Relaxed structures: Fe3Ni

In Fe3Ni, one Fe atom in 27 (site 1 of 2) was replaced by Cu or Au. All runs used one cell of 36 atoms, in which the atoms and the lattice relaxed.

Fe3Ni (I4/mmm), spin-polarized, relaxed in PBEsol:
{"group": "I4/mmm", "cell": {"a": 3.461, "c": 7.307}, "sites": [["Fe", "2a", 0, 0, 0], ["Fe", "4d", 0, 0.5, 0.25], ["Ni", "2b", 0, 0, 0.5]]}

Cu substituting for Fe (site 1 of 2) in Fe3Ni (I4/mmm), 1 in 27, spin-polarized, relaxed in PBEsol:
{"group": "I4/mmm", "cell": {"a": 10.397, "c": 7.301}, "sites": [["Cu", "2a", 0, 0, 0], ["Fe", "4d", 0, 0.5, 0.25], ["Fe", "8h", 0.1667, 0.1667, 0.5], ["Fe", "8i", 0, 0.3347, 0], ["Fe", "16k", 0.1662, 0.3338, 0.25], ["Fe", "16n", 0, 0.1667, 0.2489], ["Ni", "2b", 0, 0, 0.5], ["Ni", "8h", 0.1661, 0.1661, 0], ["Ni", "8j", 0, 0.3333, 0.5]]}

Cu substituting for Fe (site 1 of 2) in Fe3Ni (I4/mmm), 1 in 27, spin-polarized, relaxed in r2SCAN:
{"group": "I4/mmm", "cell": {"a": 10.41, "c": 7.732}, "sites": [["Cu", "2a", 0, 0, 0], ["Fe", "4d", 0, 0.5, 0.25], ["Fe", "8h", 0.1663, 0.1663, 0.5], ["Fe", "8i", 0, 0.3358, 0], ["Fe", "16k", 0.1664, 0.3336, 0.25], ["Fe", "16n", 0, 0.1669, 0.2466], ["Ni", "2b", 0, 0, 0.5], ["Ni", "8h", 0.1664, 0.1664, 0], ["Ni", "8j", 0, 0.3325, 0.5]]}

Au substituting for Fe (site 1 of 2) in Fe3Ni (I4/mmm), 1 in 27, spin-polarized, relaxed in PBEsol:
{"group": "I4/mmm", "cell": {"a": 10.463, "c": 7.344}, "sites": [["Au", "2a", 0, 0, 0], ["Fe", "4d", 0, 0.5, 0.25], ["Fe", "8h", 0.167, 0.167, 0.5], ["Fe", "8i", 0, 0.3352, 0], ["Fe", "16k", 0.1659, 0.3341, 0.25], ["Fe", "16n", 0, 0.1707, 0.2544], ["Ni", "2b", 0, 0, 0.5], ["Ni", "8h", 0.1701, 0.1701, 0], ["Ni", "8j", 0, 0.3348, 0.5]]}

Au substituting for Fe (site 1 of 2) in Fe3Ni (I4/mmm), 1 in 27, spin-polarized, relaxed in r2SCAN:
{"group": "I4/mmm", "cell": {"a": 10.463, "c": 7.781}, "sites": [["Au", "2a", 0, 0, 0], ["Fe", "4d", 0, 0.5, 0.25], ["Fe", "8h", 0.1653, 0.1653, 0.5], ["Fe", "8i", 0, 0.3367, 0], ["Fe", "16k", 0.1661, 0.3339, 0.25], ["Fe", "16n", 0, 0.1699, 0.2503], ["Ni", "2b", 0, 0, 0.5], ["Ni", "8h", 0.1716, 0.1716, 0], ["Ni", "8j", 0, 0.3331, 0.5]]}
